Computed properties of La4ZnCdAs8 (I-42m)

This crystal was derived from La2ZnAs4 (P-4m2) by replacing 50% of the Zn by Cd in an ordered pattern.

Method
r2SCAN: meta-GGA DFT (VASP), gave the structure
PBEsol: plane-wave DFT (VASP), relaxed for itself
PET-MAD-S 1.6: machine-learned potential, relaxed for itself

Computing times, on virtual CPUs of a shared AMD EPYC server
Method | k-points | One run
r2SCAN (VASP) | 6×6×6 | 14 min on 16 CPUs
PBEsol (VASP) | 6×6×6 | 3.2 min on 4 CPUs
r2SCAN-L (VASP) | 6×6×6 | 21 min on 6 CPUs
PET-MAD-S 1.6 | n/a | under 1 s on 1 CPU
One run is the wall time to compute the 14-atom cell from scratch, at fixed geometry with those k-points, plus any analysis of its bands, orbitals and charges, which differs between methods.

A machine-learned potential finds that this structure, once disturbed, distorts and gains at least 16 meV per atom. The density of states is a broadened average over interpolated bands, and can be 20% or more from the value at the Fermi level itself.

Structure
The crystal is tetragonal (I-42m). Its primitive cell in POSCAR format:
La4ZnCdAs8
1.0
-4.015 4.015 0
-4.015 -4.015 0
4.015 0 10.7181
Cd Zn As La
1 1 8 4
Direct
0 0 0
0.5 0.5 0
0.25 0.75 0.5
0.75 0.25 0.5
0.2503 0.2503 0.5006
0.7497 0.7497 0.4994
0.6638 0.1812 0.845
0.1812 0.6638 0.845
0.8188 0.8188 0.155
0.3362 0.3362 0.155
0.3798 0.8838 0.2636
0.8838 0.3798 0.2636
0.1162 0.1162 0.7364
0.6202 0.6202 0.7364

Properties
Property | Method and value
Formation energy (eV/atom) | r2SCAN gives −1.080, PBEsol gives −0.915, PET-MAD-S 1.6 gives −1.072
Volume per atom (Å³) | r2SCAN gives 24.68, PBEsol gives 23.81, PET-MAD-S 1.6 gives 24.58
Density of states within 0.4 eV of E_F (states/eV per atom) | r2SCAN gives 0.23, PBEsol gives 0.26

It has no band gap in r2SCAN, and the states at the Fermi level are mainly As p.

Stability
At 0 K, PET-MAD-S 1.6 finds it unstable, with imaginary vibration at the zone centre (down to 149i cm⁻¹).